Crystal record: CaMgGe (F-43m)

The starting structure is that of Mg2Si (Fm-3m), with half of the Mg replaced by Ca and Si replaced by Ge in one ordered arrangement.

Our DFT code relaxed the cell in PBE, with our DFT code's soft PAW datasets, plane waves to 420 eV, Gaussian smearing of 0.02 eV. That geometry also served for the hybrid HSE06@PBE (GPAW). A copy was also relaxed with the machine-learned potential PET-OMat-S and r2SCAN (our DFT code).

Computing times, on virtual CPUs of a shared Intel Xeon (Granite Rapids) server
Method | k-points | One run
PBE (our DFT code) | 8×8×8 | 4.2 s on 1 CPU
r2SCAN (our DFT code) | 8×8×8 | 16 s on 1 CPU
HSE06@PBE (GPAW) | 4×4×4 | not given
PET-OMat-S | n/a | under 1 s on 1 CPU
One run is the wall time to compute the 3-atom cell from scratch, at fixed geometry with those k-points, plus any analysis of its bands, orbitals and charges, which differs between methods.

In PBE, the valence edge lies off the points of symmetry and was only roughly located, which at times puts the hole mass 10% or more off.

The crystal is cubic (F-43m). Its primitive cell in POSCAR format:
CaMgGe
1.0
0 3.3964 3.3964
3.3964 0 3.3964
3.3964 3.3964 0
Mg Ca Ge
1 1 1
Direct
0.25 0.25 0.25
0.75 0.75 0.75
0 0 0

Band gap (eV): PBE gives 0.71, HSE06@PBE gives 1.13, r2SCAN gives 0.95
Formation energy (eV/atom): PBE gives −0.498, PET-OMat-S gives −0.486, r2SCAN gives −0.584
Volume per atom (Å³): PBE gives 26.12, PET-OMat-S gives 26.15, r2SCAN gives 25.73
Bulk modulus (GPa): PBE gives 41, PET-OMat-S gives 36, r2SCAN gives 45
Harmonic-mean electron mass (m_e): PBE gives 0.349, r2SCAN gives 0.357
Harmonic-mean hole mass (m_e): PBE gives 1.02, r2SCAN gives 1.00
Shear modulus (GPa): PBE gives 28, PET-OMat-S gives 25, r2SCAN gives 32
Debye temperature from elasticity (K): PBE gives 347, PET-OMat-S gives 324, r2SCAN gives 366

In PBE the gap is indirect; the valence edge is mainly Ge p and Ca d.

At 0 K, PBE finds no imaginary vibration at the zone centre.